Relaxed structures: W2AlN3

In W2AlN3 at 8 GPa, every W atom was replaced by Mo or Ta. Each began in the structure of W2AlN3, and the atoms and the lattice relaxed at 8 GPa within its symmetry.

Mo2AlN3 (Immm), at 8 GPa, relaxed in PBEsol (VASP):
{"group": "Immm", "cell": {"a": 2.808, "b": 4.109, "c": 9.457}, "sites": [["Al", "2d", 0, 0.5, 0], ["Mo", "4j", 0, 0.5, 0.3169], ["N", "2a", 0, 0, 0], ["N", "4i", 0, 0, 0.358]]}

Ta2AlN3 (Immm), at 8 GPa, relaxed in PBEsol (VASP):
{"group": "Immm", "cell": {"a": 2.892, "b": 4.21, "c": 9.456}, "sites": [["Al", "2d", 0, 0.5, 0], ["N", "2a", 0, 0, 0], ["N", "4i", 0, 0, 0.3574], ["Ta", "4j", 0, 0.5, 0.3242]]}
